Relaxed structures: NiCuAl2

In NiCuAl2, one Cu atom in 8 was replaced by Li, Zn or Au. All runs used one cell of 32 atoms, in which the atoms and the lattice relaxed.

NiCuAl2 (Fm-3m), relaxed in SG4 (VASP):
{"group": "Fm-3m", "cell": {"a": 5.812}, "sites": [["Al", "8c", 0.25, 0.25, 0.25], ["Cu", "4b", 0, 0, 0.5], ["Ni", "4a", 0, 0, 0]]}

NiCuAl2 (Fm-3m), relaxed in rVV10 (VASP):
{"group": "Fm-3m", "cell": {"a": 5.885}, "sites": [["Al", "8c", 0.25, 0.25, 0.25], ["Cu", "4b", 0, 0, 0.5], ["Ni", "4a", 0, 0, 0]]}

Li substituting for Cu in NiCuAl2 (Fm-3m), 1 in 8, relaxed in r2SCAN (our DFT code):
{"group": "Fm-3m", "cell": {"a": 11.626}, "sites": [["Al", "32f", 0.1249, 0.1249, 0.3751], ["Al", "32f", 0.1252, 0.1252, 0.1252], ["Cu", "4b", 0, 0, 0.5], ["Cu", "24d", 0, 0.25, 0.25], ["Li", "4a", 0, 0, 0], ["Ni", "8c", 0.25, 0.25, 0.25], ["Ni", "24e", 0, 0, 0.2485]]}

Li substituting for Cu in NiCuAl2 (Fm-3m), 1 in 8, relaxed in PBEsol (our DFT code):
{"group": "Fm-3m", "cell": {"a": 11.618}, "sites": [["Al", "32f", 0.1249, 0.1249, 0.1249], ["Al", "32f", 0.1252, 0.1252, 0.3748], ["Cu", "4a", 0, 0, 0], ["Cu", "24d", 0, 0.25, 0.25], ["Li", "4b", 0, 0, 0.5], ["Ni", "8c", 0.25, 0.25, 0.25], ["Ni", "24e", 0, 0, 0.2515]]}

Li substituting for Cu in NiCuAl2 (Fm-3m), 1 in 8, relaxed in SG4 (VASP):
{"group": "Fm-3m", "cell": {"a": 11.631}, "sites": [["Al", "32f", 0.125, 0.125, 0.375], ["Al", "32f", 0.1251, 0.1251, 0.1251], ["Cu", "4b", 0, 0, 0.5], ["Cu", "24d", 0, 0.25, 0.25], ["Li", "4a", 0, 0, 0], ["Ni", "8c", 0.25, 0.25, 0.25], ["Ni", "24e", 0, 0, 0.2487]]}

Zn substituting for Cu in NiCuAl2 (Fm-3m), 1 in 8, relaxed in r2SCAN (our DFT code):
{"group": "Fm-3m", "cell": {"a": 11.645}, "sites": [["Al", "32f", 0.1246, 0.1246, 0.3754], ["Al", "32f", 0.1271, 0.1271, 0.1271], ["Cu", "4b", 0, 0, 0.5], ["Cu", "24d", 0, 0.25, 0.25], ["Ni", "8c", 0.25, 0.25, 0.25], ["Ni", "24e", 0, 0, 0.2485], ["Zn", "4a", 0, 0, 0]]}

Zn substituting for Cu in NiCuAl2 (Fm-3m), 1 in 8, relaxed in PBEsol (our DFT code):
{"group": "Fm-3m", "cell": {"a": 11.638}, "sites": [["Al", "32f", 0.1246, 0.1246, 0.1246], ["Al", "32f", 0.1271, 0.1271, 0.3729], ["Cu", "4a", 0, 0, 0], ["Cu", "24d", 0, 0.25, 0.25], ["Ni", "8c", 0.25, 0.25, 0.25], ["Ni", "24e", 0, 0, 0.2515], ["Zn", "4b", 0, 0, 0.5]]}

Zn substituting for Cu in NiCuAl2 (Fm-3m), 1 in 8, relaxed in SG4 (VASP):
{"group": "Fm-3m", "cell": {"a": 11.652}, "sites": [["Al", "32f", 0.1246, 0.1246, 0.3754], ["Al", "32f", 0.1271, 0.1271, 0.1271], ["Cu", "4b", 0, 0, 0.5], ["Cu", "24d", 0, 0.25, 0.25], ["Ni", "8c", 0.25, 0.25, 0.25], ["Ni", "24e", 0, 0, 0.2486], ["Zn", "4a", 0, 0, 0]]}

Au substituting for Cu in NiCuAl2 (Fm-3m), 1 in 8, relaxed in r2SCAN (our DFT code):
{"group": "Fm-3m", "cell": {"a": 11.686}, "sites": [["Al", "32f", 0.1247, 0.1247, 0.1247], ["Al", "32f", 0.1283, 0.1283, 0.3717], ["Au", "4b", 0, 0, 0.5], ["Cu", "4a", 0, 0, 0], ["Cu", "24d", 0, 0.25, 0.25], ["Ni", "8c", 0.25, 0.25, 0.25], ["Ni", "24e", 0, 0, 0.2479]]}

Au substituting for Cu in NiCuAl2 (Fm-3m), 1 in 8, relaxed in PBEsol (our DFT code):
{"group": "Fm-3m", "cell": {"a": 11.677}, "sites": [["Al", "32f", 0.1246, 0.1246, 0.3754], ["Al", "32f", 0.1283, 0.1283, 0.1283], ["Au", "4a", 0, 0, 0], ["Cu", "4b", 0, 0, 0.5], ["Cu", "24d", 0, 0.25, 0.25], ["Ni", "8c", 0.25, 0.25, 0.25], ["Ni", "24e", 0, 0, 0.252]]}

Au substituting for Cu in NiCuAl2 (Fm-3m), 1 in 8, relaxed in SG4 (VASP):
{"group": "Fm-3m", "cell": {"a": 11.688}, "sites": [["Al", "32f", 0.1247, 0.1247, 0.1247], ["Al", "32f", 0.1282, 0.1282, 0.3718], ["Au", "4b", 0, 0, 0.5], ["Cu", "4a", 0, 0, 0], ["Cu", "24d", 0, 0.25, 0.25], ["Ni", "8c", 0.25, 0.25, 0.25], ["Ni", "24e", 0, 0, 0.2482]]}

Au substituting for Cu in NiCuAl2 (Fm-3m), 1 in 8, relaxed in rVV10 (VASP):
{"group": "Fm-3m", "cell": {"a": 11.843}, "sites": [["Al", "32f", 0.1247, 0.1247, 0.3753], ["Al", "32f", 0.1285, 0.1285, 0.1285], ["Au", "4a", 0, 0, 0], ["Cu", "4b", 0, 0, 0.5], ["Cu", "24d", 0, 0.25, 0.25], ["Ni", "8c", 0.25, 0.25, 0.25], ["Ni", "24e", 0, 0, 0.2525]]}
